Relaxed structures: Mg3MoO6

One point defect at a time was put into Mg3MoO6: Mg vacancy (site 3 of 3); Mo vacancy; Mg-on-Mo antisite. The perfect cell has 70 atoms. Its lattice was held, and the atoms relaxed.

Mg3MoO6 (R3), relaxed in PBEsol:
{"group": "R3", "cell": {"a": 5.131, "c": 13.786}, "sites": [["Mg", "3a", 0, 0, 0.001], ["Mg", "3a", 0, 0, 0.4965], ["Mg", "3a", 0, 0, 0.7848], ["Mo", "3a", 0, 0, 0.2927], ["O", "9b", 0, 0.3685, 0.56], ["O", "9b", 0.0079, 0.7128, 0.3874]]}

A neutral Mg vacancy (site 3 of 3) in Mg3MoO6 (R3), 70-atom cell, spin-polarized, relaxed in PBEsol:
{"group": "R3", "cell": {"a": 13.576, "c": 13.786}, "sites": [["Mg", "3a", 0, 0, 0.2152], ["Mg", "3a", 0, 0, 0.9981], ["Mg", "9b", 0.0449, 0.2405, 0.6715], ["Mg", "9b", 0.0454, 0.2352, 0.8799], ["Mg", "9b", 0.049, 0.2405, 0.1701], ["Mg", "9b", 0.1415, 0.7164, 0.9965], ["Mg", "9b", 0.1435, 0.7123, 0.2122], ["Mg", "9b", 0.1456, 0.7135, 0.5019], ["Mo", "3a", 0, 0, 0.6864], ["Mo", "9b", 0.0462, 0.2314, 0.378], ["Mo", "9b", 0.1447, 0.7162, 0.7077], ["O", "9b", 0.0157, 0.3375, 0.4391], ["O", "9b", 0.0197, 0.6769, 0.6118], ["O", "9b", 0.0361, 0.5553, 0.4421], ["O", "9b", 0.0381, 0.8862, 0.9464], ["O", "9b", 0.0418, 0.911, 0.6184], ["O", "9b", 0.0439, 0.5825, 0.7724], ["O", "9b", 0.0613, 0.5766, 0.1069], ["O", "9b", 0.0658, 0.9131, 0.2804], ["O", "9b", 0.1305, 0.3903, 0.9431], ["O", "9b", 0.1334, 0.0332, 0.7737], ["O", "9b", 0.135, 0.3643, 0.2794], ["O", "9b", 0.1372, 0.0565, 0.1072], ["O", "9b", 0.1612, 0.3896, 0.614], ["O", "9b", 0.1686, 0.0591, 0.4397]]}

A neutral Mg vacancy (site 3 of 3) in Mg3MoO6 (R3), 70-atom cell, spin-polarized, relaxed in r2SCAN:
{"group": "R3", "cell": {"a": 13.56, "c": 13.8}, "sites": [["Mg", "3a", 0, 0, 0.2158], ["Mg", "3a", 0, 0, 0.9989], ["Mg", "9b", 0.0462, 0.2367, 0.8808], ["Mg", "9b", 0.0467, 0.2438, 0.6714], ["Mg", "9b", 0.0481, 0.24, 0.1719], ["Mg", "9b", 0.142, 0.7162, 0.9973], ["Mg", "9b", 0.142, 0.7133, 0.2122], ["Mg", "9b", 0.1441, 0.7127, 0.5028], ["Mo", "3a", 0, 0, 0.6779], ["Mo", "9b", 0.0459, 0.2315, 0.3791], ["Mo", "9b", 0.1442, 0.7149, 0.7074], ["O", "9b", 0.0155, 0.338, 0.4401], ["O", "9b", 0.0194, 0.6757, 0.6119], ["O", "9b", 0.0365, 0.5553, 0.4406], ["O", "9b", 0.0384, 0.8872, 0.9459], ["O", "9b", 0.0439, 0.9116, 0.6154], ["O", "9b", 0.044, 0.5814, 0.7727], ["O", "9b", 0.0617, 0.5774, 0.1073], ["O", "9b", 0.066, 0.9128, 0.2807], ["O", "9b", 0.1313, 0.3909, 0.9444], ["O", "9b", 0.1337, 0.0362, 0.7708], ["O", "9b", 0.1369, 0.3667, 0.2813], ["O", "9b", 0.1374, 0.0566, 0.1071], ["O", "9b", 0.162, 0.3907, 0.6131], ["O", "9b", 0.1679, 0.0585, 0.4407]]}

A neutral Mo vacancy in Mg3MoO6 (R3), 70-atom cell, spin-polarized, relaxed in PBEsol:
{"group": "R3", "cell": {"a": 13.576, "c": 13.786}, "sites": [["Mg", "3a", 0, 0, 0.2147], ["Mg", "3a", 0, 0, 0.5071], ["Mg", "3a", 0, 0, 0.9987], ["Mg", "9b", 0.0449, 0.2285, 0.6696], ["Mg", "9b", 0.0452, 0.2366, 0.1694], ["Mg", "9b", 0.0459, 0.2369, 0.8862], ["Mg", "9b", 0.14, 0.7198, 0.2115], ["Mg", "9b", 0.1405, 0.7131, 0.5053], ["Mg", "9b", 0.1441, 0.7165, 0.9989], ["Mo", "9b", 0.0495, 0.2382, 0.3734], ["Mo", "9b", 0.1434, 0.7166, 0.7083], ["O", "9b", 0.0167, 0.3377, 0.4411], ["O", "9b", 0.0181, 0.6745, 0.6138], ["O", "9b", 0.0358, 0.8859, 0.945], ["O", "9b", 0.0363, 0.5585, 0.4437], ["O", "9b", 0.0438, 0.5796, 0.7726], ["O", "9b", 0.0445, 0.9097, 0.5945], ["O", "9b", 0.0648, 0.5793, 0.1078], ["O", "9b", 0.0655, 0.9122, 0.2784], ["O", "9b", 0.1319, 0.3616, 0.2789], ["O", "9b", 0.1333, 0.3907, 0.9454], ["O", "9b", 0.1371, 0.0577, 0.1072], ["O", "9b", 0.1586, 0.3849, 0.6188], ["O", "9b", 0.1587, 0.0528, 0.4363], ["O", "9b", 0.1624, 0.0405, 0.7784]]}

A neutral Mo vacancy in Mg3MoO6 (R3), 70-atom cell, spin-polarized, relaxed in r2SCAN:
{"group": "R3", "cell": {"a": 13.56, "c": 13.8}, "sites": [["Mg", "3a", 0, 0, 0.2156], ["Mg", "3a", 0, 0, 0.5059], ["Mg", "3a", 0, 0, 0.9994], ["Mg", "9b", 0.0452, 0.2365, 0.1706], ["Mg", "9b", 0.0456, 0.237, 0.8861], ["Mg", "9b", 0.0462, 0.2318, 0.6705], ["Mg", "9b", 0.1386, 0.7204, 0.2114], ["Mg", "9b", 0.1396, 0.7118, 0.5062], ["Mg", "9b", 0.1446, 0.7163, 0.9994], ["Mo", "9b", 0.0494, 0.2389, 0.3742], ["Mo", "9b", 0.1435, 0.7158, 0.7082], ["O", "9b", 0.0154, 0.3377, 0.4408], ["O", "9b", 0.0174, 0.673, 0.6134], ["O", "9b", 0.0364, 0.8867, 0.945], ["O", "9b", 0.0373, 0.5587, 0.4418], ["O", "9b", 0.0437, 0.5793, 0.7727], ["O", "9b", 0.0456, 0.909, 0.5942], ["O", "9b", 0.0635, 0.5786, 0.1076], ["O", "9b", 0.0658, 0.9123, 0.2787], ["O", "9b", 0.1322, 0.3626, 0.2793], ["O", "9b", 0.1335, 0.3907, 0.9457], ["O", "9b", 0.1372, 0.0575, 0.107], ["O", "9b", 0.1578, 0.0523, 0.4371], ["O", "9b", 0.1595, 0.3855, 0.6176], ["O", "9b", 0.1601, 0.0411, 0.777]]}

A neutral Mg-on-Mo antisite in Mg3MoO6 (R3), 70-atom cell, spin-polarized, relaxed in PBEsol:
{"group": "R3", "cell": {"a": 13.576, "c": 13.786}, "sites": [["Mg", "3a", 0, 0, 0.2154], ["Mg", "3a", 0, 0, 0.5084], ["Mg", "3a", 0, 0, 0.7113], ["Mg", "3a", 0, 0, 0.9984], ["Mg", "9b", 0.0445, 0.2374, 0.8816], ["Mg", "9b", 0.0469, 0.2355, 0.1699], ["Mg", "9b", 0.0469, 0.2322, 0.6702], ["Mg", "9b", 0.1406, 0.7169, 0.2122], ["Mg", "9b", 0.1429, 0.7136, 0.5029], ["Mg", "9b", 0.1437, 0.7151, 0.998], ["Mo", "9b", 0.0475, 0.2381, 0.3752], ["Mo", "9b", 0.1432, 0.7151, 0.7071], ["O", "9b", 0.011, 0.3342, 0.4407], ["O", "9b", 0.0186, 0.6744, 0.6122], ["O", "9b", 0.0349, 0.9072, 0.6085], ["O", "9b", 0.0358, 0.5564, 0.4421], ["O", "9b", 0.0386, 0.887, 0.9451], ["O", "9b", 0.0422, 0.5804, 0.7727], ["O", "9b", 0.0631, 0.577, 0.1059], ["O", "9b", 0.0664, 0.913, 0.2781], ["O", "9b", 0.1327, 0.3633, 0.2803], ["O", "9b", 0.1334, 0.3911, 0.9448], ["O", "9b", 0.1367, 0.0581, 0.1062], ["O", "9b", 0.1472, 0.0393, 0.7743], ["O", "9b", 0.1563, 0.052, 0.4386], ["O", "9b", 0.1602, 0.3867, 0.6159]]}

A neutral Mg-on-Mo antisite in Mg3MoO6 (R3), 70-atom cell, spin-polarized, relaxed in r2SCAN:
{"group": "R3", "cell": {"a": 13.56, "c": 13.8}, "sites": [["Mg", "3a", 0, 0, 0.2157], ["Mg", "3a", 0, 0, 0.5095], ["Mg", "3a", 0, 0, 0.7079], ["Mg", "3a", 0, 0, 0.9986], ["Mg", "9b", 0.045, 0.2384, 0.8821], ["Mg", "9b", 0.0467, 0.2353, 0.1709], ["Mg", "9b", 0.0482, 0.2343, 0.6701], ["Mg", "9b", 0.1394, 0.7174, 0.2128], ["Mg", "9b", 0.1415, 0.7122, 0.5036], ["Mg", "9b", 0.1443, 0.7153, 0.9989], ["Mo", "9b", 0.0479, 0.2384, 0.376], ["Mo", "9b", 0.1431, 0.7145, 0.7068], ["O", "9b", 0.0109, 0.3349, 0.4406], ["O", "9b", 0.018, 0.6729, 0.6123], ["O", "9b", 0.0351, 0.9051, 0.6088], ["O", "9b", 0.036, 0.5557, 0.4411], ["O", "9b", 0.0389, 0.8879, 0.9445], ["O", "9b", 0.0424, 0.5799, 0.7727], ["O", "9b", 0.0625, 0.5773, 0.1059], ["O", "9b", 0.0662, 0.9127, 0.2786], ["O", "9b", 0.1329, 0.364, 0.2807], ["O", "9b", 0.1337, 0.3915, 0.9454], ["O", "9b", 0.1368, 0.0578, 0.1058], ["O", "9b", 0.1471, 0.0424, 0.7712], ["O", "9b", 0.1557, 0.0512, 0.4397], ["O", "9b", 0.161, 0.3875, 0.6146]]}
